Relaxed structures: MoW3S2Se6

Biaxial strain was applied to a sheet of MoW3S2Se6 in its plane. Positive strain is tensile. Only the atoms relaxed in the strained cells.

A sheet of MoW3S2Se6, relaxed in PBEsol (VASP):
12
Lattice="5.607 3.2393 0 -5.607 3.2393 0 0 0 16.4215" pbc="T T F"
Se 0.932 1.62 6.514
Se -1.874 3.242 6.546
Se 3.733 3.237 6.546
Se 0.93 4.859 6.513
W -0.927 1.62 8.221
W -3.757 3.235 8.22
W 1.85 3.243 8.22
Mo -0.922 4.859 8.219
S 0.932 1.62 9.736
S 0.932 4.859 9.736
Se -1.874 3.242 9.907
Se 3.733 3.237 9.907

A sheet of MoW3S2Se6, relaxed in r2SCAN+rVV10 (VASP):
12
Lattice="5.6535 3.2661 0 -5.6535 3.2661 0 0 0 16.4215" pbc="T T F"
Se 0.94 1.633 6.525
Se 0.942 4.899 6.52
Se -1.891 3.265 6.556
Se 3.762 3.267 6.556
W -0.935 1.633 8.221
W -3.788 3.261 8.218
W 1.866 3.271 8.218
Mo -0.929 4.899 8.219
S 0.939 1.633 9.727
S 0.944 4.899 9.73
Se -1.892 3.265 9.898
Se 3.762 3.267 9.898

A sheet of MoW3S2Se6, -1% biaxial strain in its plane, relaxed in PBEsol (VASP):
12
Lattice="5.5509 3.2069 0 -5.5509 3.2069 0 0 0 16.4215" pbc="T T F"
Se 0.923 1.603 6.502
Se -1.855 3.21 6.532
Se 3.696 3.204 6.532
Se 0.92 4.81 6.502
W -0.919 1.603 8.221
W -3.718 3.203 8.22
W 1.833 3.211 8.22
Mo -0.915 4.81 8.219
S 0.922 1.603 9.748
S 0.922 4.81 9.747
Se -1.855 3.21 9.921
Se 3.696 3.204 9.921

A sheet of MoW3S2Se6, -1% biaxial strain in its plane, relaxed in r2SCAN+rVV10 (VASP):
12
Lattice="5.5971 3.2336 0 -5.5971 3.2336 0 0 0 16.4215" pbc="T T F"
Se 0.93 1.617 6.514
Se -1.872 3.233 6.542
Se 3.725 3.234 6.542
Se 0.931 4.85 6.509
W -0.927 1.617 8.221
W -3.749 3.229 8.218
W 1.849 3.238 8.218
Mo -0.921 4.85 8.219
S 0.93 1.617 9.738
S 0.933 4.85 9.741
Se -1.872 3.233 9.911
Se 3.725 3.234 9.911

A sheet of MoW3S2Se6, +1% biaxial strain in its plane, relaxed in PBEsol (VASP):
12
Lattice="5.6631 3.2716 0 -5.6631 3.2716 0 0 0 16.4215" pbc="T T F"
Se 0.942 1.636 6.525
Se 0.94 4.907 6.523
Se -1.893 3.273 6.559
Se 3.77 3.27 6.559
W -0.935 1.636 8.222
W -3.796 3.267 8.22
W 1.867 3.276 8.22
Mo -0.929 4.907 8.219
S 0.941 1.636 9.725
S 0.943 4.907 9.725
Se -1.893 3.274 9.894
Se 3.77 3.27 9.894

A sheet of MoW3S2Se6, +1% biaxial strain in its plane, relaxed in r2SCAN+rVV10 (VASP):
12
Lattice="5.7101 3.2989 0 -5.7101 3.2989 0 0 0 16.4215" pbc="T T F"
Se 0.949 1.649 6.535
Se 0.952 4.948 6.53
Se -1.911 3.297 6.568
Se 3.799 3.301 6.568
W -0.943 1.649 8.221
W -3.827 3.293 8.218
W 1.883 3.304 8.218
Mo -0.936 4.948 8.219
S 0.949 1.649 9.717
S 0.954 4.948 9.719
Se -1.911 3.297 9.886
Se 3.799 3.301 9.886

A sheet of MoW3S2Se6, +2% biaxial strain in its plane, relaxed in PBEsol (VASP):
12
Lattice="5.7191 3.304 0 -5.7191 3.304 0 0 0 16.4215" pbc="T T F"
Se 0.951 1.652 6.535
Se 0.95 4.956 6.534
Se -1.913 3.305 6.572
Se 3.807 3.303 6.572
W -0.942 1.652 8.222
W -3.835 3.299 8.22
W 1.884 3.309 8.22
Mo -0.937 4.956 8.219
S 0.951 1.652 9.714
S 0.953 4.956 9.714
Se -1.913 3.305 9.882
Se 3.807 3.303 9.882

A sheet of MoW3S2Se6, +2% biaxial strain in its plane, relaxed in r2SCAN+rVV10 (VASP):
12
Lattice="5.7667 3.3316 0 -5.7667 3.3316 0 0 0 16.4215" pbc="T T F"
Se 0.959 1.666 6.546
Se 0.963 4.997 6.54
Se -1.93 3.329 6.581
Se 3.836 3.335 6.581
W -0.951 1.666 8.221
W -3.867 3.326 8.217
W 1.9 3.337 8.217
Mo -0.944 4.997 8.219
S 0.958 1.666 9.706
S 0.965 4.997 9.709
Se -1.931 3.329 9.874
Se 3.836 3.335 9.874
